Relaxed structures: In4GaP5

Films of In4GaP5 with (11-20) faces were cut to different thicknesses. Each has the bulk's composition, and bare surfaces. Indices refer to the conventional cell of the ordered crystal (R3m). On the cubic axes of the simpler crystal in which Ga and In aren't told apart, (11-20) is of the type {110}. The in-plane lattice was held at the bulk's, and all atoms relaxed.

In4GaP5 (R3m), relaxed in r2SCAN+D3(BJ)-ATM:
{"group": "R3m", "cell": {"a": 4.098, "c": 50.318}, "sites": [["Ga", "3a", 0, 0, 0.0002], ["In", "3a", 0, 0, 0.2008], ["In", "3a", 0, 0, 0.3978], ["In", "3a", 0, 0, 0.6023], ["In", "3a", 0, 0, 0.7993], ["P", "3a", 0, 0, 0.047], ["P", "3a", 0, 0, 0.2513], ["P", "3a", 0, 0, 0.4483], ["P", "3a", 0, 0, 0.6531], ["P", "3a", 0, 0, 0.8498]]}

The (11-20) surface of In4GaP5 (R3m), 4.1 Å film, relaxed in r2SCAN:
20
Lattice="16.9954 0.0005 0 -0.9958 7.0549 0 0 0 15.049" pbc="T T F"
P 8.835 2.645 6.219
P 11.856 5.542 6.225
P 4.811 6.806 6.225
P 1.754 3.91 6.258
P 15.996 1.281 6.518
In 6.608 1.945 7.175
Ga -0.283 3.385 7.223
In 9.638 4.829 7.19
In 2.581 6.102 7.167
In 13.706 0.595 7.298
In 13.208 4.123 7.75
Ga -0.781 6.912 7.825
In 10.136 1.301 7.86
In 3.079 2.575 7.882
In 6.11 5.472 7.875
P 15.498 4.809 8.53
P 2.251 0.383 8.791
P 12.354 2.014 8.823
P 5.309 3.279 8.824
P 8.337 6.173 8.831

The (11-20) surface of In4GaP5 (R3m), 4.1 Å film, relaxed in PBEsol:
20
Lattice="16.9146 -0.0005 0 -0.9915 7.0242 0 0 0 15.049" pbc="T T F"
P 8.79 2.632 6.212
P 1.744 3.901 6.245
P 11.801 5.51 6.216
P 4.784 6.784 6.216
P 15.917 1.276 6.488
In 6.579 1.934 7.195
Ga -0.285 3.372 7.232
In 9.596 4.801 7.203
In 2.57 6.078 7.182
In 13.643 0.586 7.301
In 13.148 4.098 7.747
In 10.092 1.289 7.846
Ga -0.781 6.884 7.816
In 3.065 2.566 7.868
In 6.084 5.446 7.856
P 15.421 4.788 8.559
P 2.239 0.388 8.804
P 12.297 1.998 8.832
P 5.279 3.272 8.835
P 8.295 6.145 8.838

The (11-20) surface of In4GaP5 (R3m), 4.1 Å film, relaxed in r2SCAN+D3(BJ)-ATM:
20
Lattice="16.9351 0.0008 0 -0.9921 7.0289 0 0 0 15.049" pbc="T T F"
P 8.805 2.634 6.21
P 1.749 3.895 6.249
P 11.815 5.522 6.216
P 4.796 6.78 6.216
P 15.941 1.272 6.508
In 6.583 1.94 7.172
Ga -0.282 3.371 7.22
In 9.602 4.814 7.187
In 2.571 6.083 7.165
In 13.655 0.595 7.297
In 13.159 4.109 7.752
Ga -0.778 6.886 7.829
In 10.098 1.299 7.863
In 3.067 2.568 7.885
In 6.087 5.454 7.877
P 15.445 4.787 8.54
P 2.245 0.38 8.8
P 12.311 2.007 8.833
P 5.292 3.266 8.833
P 8.308 6.148 8.839

The (11-20) surface of In4GaP5 (R3m), 6.1 Å film, relaxed in r2SCAN:
30
Lattice="16.9954 0.0005 0 -0.9958 7.0549 0 0 0 17.0967" pbc="T T F"
P 8.994 2.462 6.23
P 12.085 5.297 6.236
P 4.952 6.653 6.228
P 1.827 3.81 6.256
P 16.161 1.145 6.462
In 13.73 0.592 6.83
In 6.59 1.965 6.782
In 9.674 4.819 6.789
In 2.546 6.163 6.784
Ga -0.325 3.373 6.98
Ga 16.896 0.162 8.548
P 2.264 0.435 8.548
In 9.829 1.606 8.548
P 12.387 1.926 8.548
In 2.738 2.947 8.548
P 5.291 3.29 8.548
In 12.945 4.429 8.548
P 15.519 4.769 8.548
In 5.794 5.811 8.549
P 8.361 6.136 8.549
Ga -0.325 3.373 10.116
In 13.73 0.592 10.267
In 6.59 1.965 10.315
In 9.674 4.818 10.308
In 2.546 6.163 10.313
P 16.161 1.145 10.635
P 1.826 3.81 10.841
P 8.995 2.461 10.866
P 12.085 5.297 10.861
P 4.952 6.653 10.869

The (11-20) surface of In4GaP5 (R3m), 6.1 Å film, relaxed in PBEsol:
30
Lattice="16.9146 -0.0005 0 -0.9915 7.0242 0 0 0 17.0967" pbc="T T F"
P 8.956 2.443 6.232
P 12.036 5.263 6.234
P 4.934 6.62 6.227
P 1.825 3.787 6.251
P 16.092 1.134 6.453
In 13.669 0.582 6.849
In 6.559 1.956 6.806
In 9.635 4.791 6.813
In 2.539 6.131 6.805
Ga -0.325 3.361 6.995
Ga 16.801 0.172 8.548
P 2.248 0.438 8.55
In 9.772 1.61 8.55
P 12.322 1.921 8.548
In 2.709 2.945 8.548
P 5.254 3.287 8.549
In 12.873 4.418 8.549
P 15.435 4.76 8.547
In 5.758 5.799 8.547
P 8.315 6.116 8.547
Ga -0.325 3.361 10.099
In 13.668 0.581 10.247
In 6.56 1.954 10.292
In 9.628 4.794 10.287
In 2.543 6.13 10.293
P 16.091 1.134 10.642
P 1.824 3.786 10.845
P 8.956 2.444 10.868
P 12.032 5.263 10.862
P 4.94 6.617 10.87

The (11-20) surface of In4GaP5 (R3m), 6.1 Å film, relaxed in r2SCAN+D3(BJ)-ATM:
30
Lattice="16.9351 0.0008 0 -0.9921 7.0289 0 0 0 17.0967" pbc="T T F"
P 8.966 2.449 6.229
P 12.046 5.273 6.235
P 4.938 6.625 6.226
P 1.823 3.794 6.254
P 16.107 1.136 6.461
In 13.68 0.591 6.83
In 6.565 1.961 6.782
In 9.638 4.803 6.789
In 2.536 6.143 6.783
Ga -0.325 3.361 6.98
Ga 16.834 0.161 8.548
P 2.256 0.435 8.548
In 9.79 1.605 8.548
P 12.342 1.919 8.548
In 2.725 2.941 8.548
P 5.271 3.279 8.548
In 12.897 4.415 8.548
P 15.464 4.751 8.548
In 5.771 5.794 8.548
P 8.33 6.114 8.548
Ga -0.325 3.361 10.116
In 13.68 0.591 10.267
In 6.565 1.961 10.315
In 9.638 4.803 10.308
In 2.536 6.143 10.314
P 16.107 1.136 10.635
P 1.823 3.794 10.843
P 8.966 2.449 10.868
P 12.046 5.273 10.862
P 4.938 6.625 10.871

The (11-20) surface of In4GaP5 (R3m), 8.2 Å film, relaxed in r2SCAN:
40
Lattice="16.9954 0.0005 0 -0.9958 7.0549 0 0 0 19.1444" pbc="T T F"
P 9.015 2.457 6.179
P 1.807 3.816 6.225
P 12.082 5.314 6.185
P 4.925 6.657 6.179
P 16.17 1.143 6.544
In 6.651 1.913 6.867
In 9.716 4.773 6.882
In 2.564 6.121 6.893
In 13.765 0.541 6.979
Ga -0.285 3.356 7.108
In 9.904 1.531 8.395
In 2.832 2.872 8.375
In 13.005 4.362 8.378
In 5.857 5.732 8.377
Ga 16.95 0.098 8.528
P 2.304 0.394 8.623
P 12.433 1.889 8.624
P 5.358 3.236 8.579
P 15.547 4.73 8.612
P 8.391 6.091 8.578
P 16.045 1.203 10.533
P 1.806 3.921 10.522
P 11.935 5.417 10.521
P 8.889 2.564 10.566
Ga 16.452 3.626 10.617
P 4.86 6.763 10.565
In 9.406 5.058 10.749
In 13.503 0.834 10.767
In 6.355 2.205 10.768
In 2.335 6.399 10.769
Ga -0.783 6.884 12.037
In 13.267 4.068 12.165
In 10.214 1.246 12.262
In 3.062 2.594 12.251
In 6.153 5.44 12.277
P 15.673 4.67 12.6
P 2.305 0.288 12.92
P 12.58 1.786 12.96
P 5.423 3.13 12.965
P 8.517 5.985 12.965

The (11-20) surface of In4GaP5 (R3m), 8.2 Å film, relaxed in PBEsol:
40
Lattice="16.9146 -0.0005 0 -0.9915 7.0242 0 0 0 19.1444" pbc="T T F"
P 8.977 2.442 6.182
P 1.805 3.795 6.223
P 12.026 5.285 6.187
P 4.907 6.624 6.182
P 16.1 1.135 6.54
In 6.626 1.898 6.898
In 9.674 4.746 6.914
In 2.559 6.088 6.923
In 13.704 0.53 7.008
Ga -0.281 3.343 7.132
In 9.853 1.528 8.398
In 2.815 2.863 8.377
In 12.937 4.345 8.381
In 5.824 5.712 8.381
Ga 16.859 0.102 8.534
P 2.29 0.395 8.634
P 12.369 1.883 8.635
P 5.329 3.226 8.59
P 15.465 4.718 8.623
P 8.347 6.068 8.591
P 15.961 1.206 10.521
P 1.794 3.907 10.511
P 11.873 5.396 10.509
P 8.843 2.556 10.554
Ga 16.364 3.615 10.611
P 4.833 6.738 10.555
In 9.357 5.04 10.746
In 13.433 0.833 10.763
In 6.32 2.2 10.763
In 2.319 6.374 10.768
Ga -0.777 6.856 12.013
In 13.208 4.042 12.136
In 10.169 1.234 12.23
In 3.055 2.576 12.221
In 6.13 5.41 12.247
P 15.603 4.647 12.604
P 2.3 0.282 12.921
P 12.522 1.773 12.957
P 5.403 3.112 12.963
P 8.481 5.954 12.963

The (11-20) surface of In4GaP5 (R3m), 8.2 Å film, relaxed in r2SCAN+D3(BJ)-ATM:
40
Lattice="16.9351 0.0008 0 -0.9921 7.0289 0 0 0 19.1444" pbc="T T F"
P 8.986 2.446 6.179
P 1.802 3.8 6.223
P 12.041 5.292 6.183
P 4.91 6.631 6.178
P 16.116 1.135 6.546
In 6.627 1.907 6.871
In 9.681 4.758 6.887
In 2.553 6.101 6.898
In 13.715 0.54 6.984
Ga -0.284 3.344 7.111
In 9.867 1.528 8.396
In 2.822 2.863 8.374
In 12.958 4.347 8.377
In 5.834 5.713 8.377
Ga 16.888 0.097 8.531
P 2.295 0.393 8.628
P 12.388 1.883 8.63
P 5.339 3.224 8.584
P 15.492 4.712 8.616
P 8.361 6.069 8.583
P 15.988 1.198 10.529
P 1.799 3.907 10.516
P 11.892 5.397 10.514
P 8.857 2.554 10.561
Ga 16.392 3.611 10.614
P 4.843 6.738 10.561
In 9.371 5.042 10.749
In 13.454 0.833 10.767
In 6.33 2.199 10.767
In 2.325 6.378 10.77
Ga -0.78 6.858 12.034
In 3.049 2.587 12.247
In 13.219 4.054 12.16
In 10.177 1.243 12.258
In 6.131 5.422 12.273
P 15.62 4.649 12.599
P 2.298 0.286 12.922
P 12.537 1.778 12.961
P 5.406 3.116 12.966
P 8.49 5.96 12.966
